Relaxed structures: Y3Au2In

Biaxial strain was applied to Y3Au2In in the (100) plane. Positive strain is tensile. Indices refer to the conventional cell of the ordered crystal (P4/mmm). The atoms and the rest of the lattice relaxed, so that the only stress is the imposed one.

Y3Au2In (P4/mmm), relaxed in vdW-DF-cx (VASP):
{"group": "P4/mmm", "cell": {"a": 3.567, "c": 11.088}, "sites": [["Au", "2h", 0.5, 0.5, 0.1636], ["In", "1d", 0.5, 0.5, 0.5], ["Y", "1a", 0, 0, 0], ["Y", "2g", 0, 0, 0.3181]]}

Y3Au2In (P4/mmm), relaxed in r2SCAN+SOC (our DFT code):
{"group": "P4/mmm", "cell": {"a": 3.606, "c": 11.147}, "sites": [["Au", "2h", 0.5, 0.5, 0.1645], ["In", "1d", 0.5, 0.5, 0.5], ["Y", "1a", 0, 0, 0], ["Y", "2g", 0, 0, 0.3164]]}

Y3Au2In (P4/mmm), relaxed in MS-B86bl (VASP):
{"group": "P4/mmm", "cell": {"a": 3.623, "c": 11.139}, "sites": [["Au", "2h", 0.5, 0.5, 0.1649], ["In", "1d", 0.5, 0.5, 0.5], ["Y", "1a", 0, 0, 0], ["Y", "2g", 0, 0, 0.3167]]}

Y3Au2In (P4/mmm), relaxed in HSE06 (our DFT code):
{"group": "P4/mmm", "cell": {"a": 3.6, "c": 11.306}, "sites": [["Au", "2h", 0.5, 0.5, 0.1644], ["In", "1d", 0.5, 0.5, 0.5], ["Y", "1a", 0, 0, 0], ["Y", "2g", 0, 0, 0.316]]}

Y3Au2In (P4/mmm), relaxed in WC (SIESTA):
{"group": "P4/mmm", "cell": {"a": 3.529, "c": 11.168}, "sites": [["Au", "2h", 0.5, 0.5, 0.1594], ["In", "1d", 0.5, 0.5, 0.5], ["Y", "1a", 0, 0, 0], ["Y", "2g", 0, 0, 0.3155]]}

Y3Au2In (P4/mmm), -2% biaxial strain in the (100) plane, relaxed in r2SCAN (our DFT code):
{"group": "Pmmm", "cell": {"a": 3.54, "b": 3.698, "c": 10.935}, "sites": [["Au", "2t", 0.5, 0.5, 0.166], ["In", "1h", 0.5, 0.5, 0.5], ["Y", "1a", 0, 0, 0], ["Y", "2q", 0, 0, 0.3186]]}

Y3Au2In (P4/mmm), -2% biaxial strain in the (100) plane, relaxed in PBEsol (our DFT code):
{"group": "Pmmm", "cell": {"a": 3.495, "b": 3.655, "c": 10.85}, "sites": [["Au", "2t", 0.5, 0.5, 0.1656], ["In", "1h", 0.5, 0.5, 0.5], ["Y", "1a", 0, 0, 0], ["Y", "2q", 0, 0, 0.3192]]}

Y3Au2In (P4/mmm), -2% biaxial strain in the (100) plane, relaxed in r2SCAN+SOC (our DFT code):
{"group": "Pmmm", "cell": {"a": 3.533, "b": 3.688, "c": 10.926}, "sites": [["Au", "2t", 0.5, 0.5, 0.1663], ["In", "1h", 0.5, 0.5, 0.5], ["Y", "1a", 0, 0, 0], ["Y", "2q", 0, 0, 0.3179]]}

Y3Au2In (P4/mmm), -2% biaxial strain in the (100) plane, relaxed in MS-B86bl (VASP):
{"group": "Pmmm", "cell": {"a": 3.55, "b": 3.702, "c": 10.922}, "sites": [["Au", "2t", 0.5, 0.5, 0.1663], ["In", "1h", 0.5, 0.5, 0.5], ["Y", "1a", 0, 0, 0], ["Y", "2q", 0, 0, 0.3182]]}

Y3Au2In (P4/mmm), -2% biaxial strain in the (100) plane, relaxed in HSE06 (our DFT code):
{"group": "Pmmm", "cell": {"a": 3.529, "b": 3.659, "c": 11.077}, "sites": [["Au", "2t", 0.5, 0.5, 0.166], ["In", "1h", 0.5, 0.5, 0.5], ["Y", "1a", 0, 0, 0], ["Y", "2q", 0, 0, 0.3178]]}

Y3Au2In (P4/mmm), -2% biaxial strain in the (100) plane, relaxed in WC (SIESTA):
{"group": "Pmmm", "cell": {"a": 3.458, "b": 3.622, "c": 10.947}, "sites": [["Au", "2t", 0.5, 0.5, 0.1613], ["In", "1h", 0.5, 0.5, 0.5], ["Y", "1a", 0, 0, 0], ["Y", "2q", 0, 0, 0.3169]]}

Y3Au2In (P4/mmm), -1% biaxial strain in the (100) plane, relaxed in r2SCAN (our DFT code):
{"group": "Pmmm", "cell": {"a": 3.576, "b": 3.655, "c": 11.046}, "sites": [["Au", "2t", 0.5, 0.5, 0.1653], ["In", "1h", 0.5, 0.5, 0.5], ["Y", "1a", 0, 0, 0], ["Y", "2q", 0, 0, 0.3179]]}

Y3Au2In (P4/mmm), -1% biaxial strain in the (100) plane, relaxed in PBEsol (our DFT code):
{"group": "Pmmm", "cell": {"a": 3.53, "b": 3.611, "c": 10.961}, "sites": [["Au", "2t", 0.5, 0.5, 0.165], ["In", "1h", 0.5, 0.5, 0.5], ["Y", "1a", 0, 0, 0], ["Y", "2q", 0, 0, 0.3185]]}

Y3Au2In (P4/mmm), -1% biaxial strain in the (100) plane, relaxed in r2SCAN+SOC (our DFT code):
{"group": "Pmmm", "cell": {"a": 3.57, "b": 3.645, "c": 11.037}, "sites": [["Au", "2t", 0.5, 0.5, 0.1655], ["In", "1h", 0.5, 0.5, 0.5], ["Y", "1a", 0, 0, 0], ["Y", "2q", 0, 0, 0.3171]]}

Y3Au2In (P4/mmm), -1% biaxial strain in the (100) plane, relaxed in MS-B86bl (VASP):
{"group": "Pmmm", "cell": {"a": 3.586, "b": 3.659, "c": 11.033}, "sites": [["Au", "2t", 0.5, 0.5, 0.1656], ["In", "1h", 0.5, 0.5, 0.5], ["Y", "1a", 0, 0, 0], ["Y", "2q", 0, 0, 0.3174]]}

Y3Au2In (P4/mmm), -1% biaxial strain in the (100) plane, relaxed in HSE06 (our DFT code):
{"group": "Pmmm", "cell": {"a": 3.565, "b": 3.627, "c": 11.19}, "sites": [["Au", "2t", 0.5, 0.5, 0.1652], ["In", "1h", 0.5, 0.5, 0.5], ["Y", "1a", 0, 0, 0], ["Y", "2q", 0, 0, 0.3168]]}

Y3Au2In (P4/mmm), -1% biaxial strain in the (100) plane, relaxed in WC (SIESTA):
{"group": "Pmmm", "cell": {"a": 3.493, "b": 3.574, "c": 11.058}, "sites": [["Au", "2t", 0.5, 0.5, 0.1604], ["In", "1h", 0.5, 0.5, 0.5], ["Y", "1a", 0, 0, 0], ["Y", "2q", 0, 0, 0.3162]]}

Y3Au2In (P4/mmm), +1% biaxial strain in the (100) plane, relaxed in r2SCAN (our DFT code):
{"group": "Pmmm", "cell": {"a": 3.572, "b": 3.648, "c": 11.269}, "sites": [["Au", "2t", 0.5, 0.5, 0.1635], ["In", "1h", 0.5, 0.5, 0.5], ["Y", "1a", 0, 0, 0], ["Y", "2q", 0, 0, 0.3166]]}

Y3Au2In (P4/mmm), +1% biaxial strain in the (100) plane, relaxed in PBEsol (our DFT code):
{"group": "Pmmm", "cell": {"a": 3.522, "b": 3.602, "c": 11.182}, "sites": [["Au", "2t", 0.5, 0.5, 0.1634], ["In", "1h", 0.5, 0.5, 0.5], ["Y", "1a", 0, 0, 0], ["Y", "2q", 0, 0, 0.3173]]}

Y3Au2In (P4/mmm), +1% biaxial strain in the (100) plane, relaxed in r2SCAN+SOC (our DFT code):
{"group": "Pmmm", "cell": {"a": 3.566, "b": 3.642, "c": 11.26}, "sites": [["Au", "2t", 0.5, 0.5, 0.1636], ["In", "1h", 0.5, 0.5, 0.5], ["Y", "1a", 0, 0, 0], ["Y", "2q", 0, 0, 0.3158]]}

Y3Au2In (P4/mmm), +1% biaxial strain in the (100) plane, relaxed in MS-B86bl (VASP):
{"group": "Pmmm", "cell": {"a": 3.585, "b": 3.658, "c": 11.256}, "sites": [["Au", "2t", 0.5, 0.5, 0.1642], ["In", "1h", 0.5, 0.5, 0.5], ["Y", "1a", 0, 0, 0], ["Y", "2q", 0, 0, 0.316]]}

Y3Au2In (P4/mmm), +1% biaxial strain in the (100) plane, relaxed in HSE06 (our DFT code):
{"group": "Pmmm", "cell": {"a": 3.578, "b": 3.637, "c": 11.416}, "sites": [["Au", "2t", 0.5, 0.5, 0.1635], ["In", "1h", 0.5, 0.5, 0.5], ["Y", "1a", 0, 0, 0], ["Y", "2q", 0, 0, 0.3152]]}

Y3Au2In (P4/mmm), +1% biaxial strain in the (100) plane, relaxed in WC (SIESTA):
{"group": "Pmmm", "cell": {"a": 3.486, "b": 3.564, "c": 11.282}, "sites": [["Au", "2t", 0.5, 0.5, 0.1585], ["In", "1h", 0.5, 0.5, 0.5], ["Y", "1a", 0, 0, 0], ["Y", "2q", 0, 0, 0.3147]]}

Y3Au2In (P4/mmm), +2% biaxial strain in the (100) plane, relaxed in r2SCAN (our DFT code):
{"group": "Pmmm", "cell": {"a": 3.535, "b": 3.685, "c": 11.381}, "sites": [["Au", "2t", 0.5, 0.5, 0.1627], ["In", "1h", 0.5, 0.5, 0.5], ["Y", "1a", 0, 0, 0], ["Y", "2q", 0, 0, 0.3159]]}

Y3Au2In (P4/mmm), +2% biaxial strain in the (100) plane, relaxed in PBEsol (our DFT code):
{"group": "Pmmm", "cell": {"a": 3.486, "b": 3.637, "c": 11.293}, "sites": [["Au", "2t", 0.5, 0.5, 0.1627], ["In", "1h", 0.5, 0.5, 0.5], ["Y", "1a", 0, 0, 0], ["Y", "2q", 0, 0, 0.3166]]}

Y3Au2In (P4/mmm), +2% biaxial strain in the (100) plane, relaxed in vdW-DF-cx (VASP):
{"group": "Pmmm", "cell": {"a": 3.489, "b": 3.64, "c": 11.301}, "sites": [["Au", "2t", 0.5, 0.5, 0.1622], ["In", "1h", 0.5, 0.5, 0.5], ["Y", "1a", 0, 0, 0], ["Y", "2q", 0, 0, 0.3169]]}

Y3Au2In (P4/mmm), +2% biaxial strain in the (100) plane, relaxed in r2SCAN+SOC (our DFT code):
{"group": "Pmmm", "cell": {"a": 3.528, "b": 3.678, "c": 11.372}, "sites": [["Au", "2t", 0.5, 0.5, 0.1626], ["In", "1h", 0.5, 0.5, 0.5], ["Y", "1a", 0, 0, 0], ["Y", "2q", 0, 0, 0.3151]]}

Y3Au2In (P4/mmm), +2% biaxial strain in the (100) plane, relaxed in MS-B86bl (VASP):
{"group": "Pmmm", "cell": {"a": 3.549, "b": 3.694, "c": 11.368}, "sites": [["Au", "2t", 0.5, 0.5, 0.1635], ["In", "1h", 0.5, 0.5, 0.5], ["Y", "1a", 0, 0, 0], ["Y", "2q", 0, 0, 0.3152]]}

Y3Au2In (P4/mmm), +2% biaxial strain in the (100) plane, relaxed in HSE06 (our DFT code):
{"group": "Pmmm", "cell": {"a": 3.558, "b": 3.673, "c": 11.529}, "sites": [["Au", "2t", 0.5, 0.5, 0.1626], ["In", "1h", 0.5, 0.5, 0.5], ["Y", "1a", 0, 0, 0], ["Y", "2q", 0, 0, 0.3144]]}

Y3Au2In (P4/mmm), +2% biaxial strain in the (100) plane, relaxed in WC (SIESTA):
{"group": "Pmmm", "cell": {"a": 3.446, "b": 3.599, "c": 11.394}, "sites": [["Au", "2t", 0.5, 0.5, 0.1574], ["In", "1h", 0.5, 0.5, 0.5], ["Y", "1a", 0, 0, 0], ["Y", "2q", 0, 0, 0.3138]]}

Y3Au2In (P4/mmm), +2% biaxial strain in the (100) plane, other dimensions held, relaxed in r2SCAN (our DFT code):
{"group": "Pmmm", "cell": {"a": 3.612, "b": 3.685, "c": 11.381}, "sites": [["Au", "2t", 0.5, 0.5, 0.1632], ["In", "1h", 0.5, 0.5, 0.5], ["Y", "1a", 0, 0, 0], ["Y", "2q", 0, 0, 0.3153]]}

Y3Au2In (P4/mmm), +2% biaxial strain in the (100) plane, other dimensions held, relaxed in PBEsol (our DFT code):
{"group": "Pmmm", "cell": {"a": 3.566, "b": 3.637, "c": 11.293}, "sites": [["Au", "2t", 0.5, 0.5, 0.1631], ["In", "1h", 0.5, 0.5, 0.5], ["Y", "1a", 0, 0, 0], ["Y", "2q", 0, 0, 0.3159]]}

Y3Au2In (P4/mmm), +2% biaxial strain in the (100) plane, other dimensions held, relaxed in r2SCAN+SOC (our DFT code):
{"group": "Pmmm", "cell": {"a": 3.606, "b": 3.678, "c": 11.372}, "sites": [["Au", "2t", 0.5, 0.5, 0.1632], ["In", "1h", 0.5, 0.5, 0.5], ["Y", "1a", 0, 0, 0], ["Y", "2q", 0, 0, 0.3144]]}

Y3Au2In (P4/mmm), +2% biaxial strain in the (100) plane, other dimensions held, relaxed in MS-B86bl (VASP):
{"group": "Pmmm", "cell": {"a": 3.622, "b": 3.694, "c": 11.368}, "sites": [["Au", "2t", 0.5, 0.5, 0.1638], ["In", "1h", 0.5, 0.5, 0.5], ["Y", "1a", 0, 0, 0], ["Y", "2q", 0, 0, 0.3145]]}

Y3Au2In (P4/mmm), +2% biaxial strain in the (100) plane, other dimensions held, relaxed in HSE06 (our DFT code):
{"group": "Pmmm", "cell": {"a": 3.601, "b": 3.673, "c": 11.529}, "sites": [["Au", "2t", 0.5, 0.5, 0.1632], ["In", "1h", 0.5, 0.5, 0.5], ["Y", "1a", 0, 0, 0], ["Y", "2q", 0, 0, 0.3144]]}

Y3Au2In (P4/mmm), +2% biaxial strain in the (100) plane, other dimensions held, relaxed in WC (SIESTA):
{"group": "Pmmm", "cell": {"a": 3.528, "b": 3.599, "c": 11.394}, "sites": [["Au", "2t", 0.5, 0.5, 0.1576], ["In", "1h", 0.5, 0.5, 0.5], ["Y", "1a", 0, 0, 0], ["Y", "2q", 0, 0, 0.3131]]}
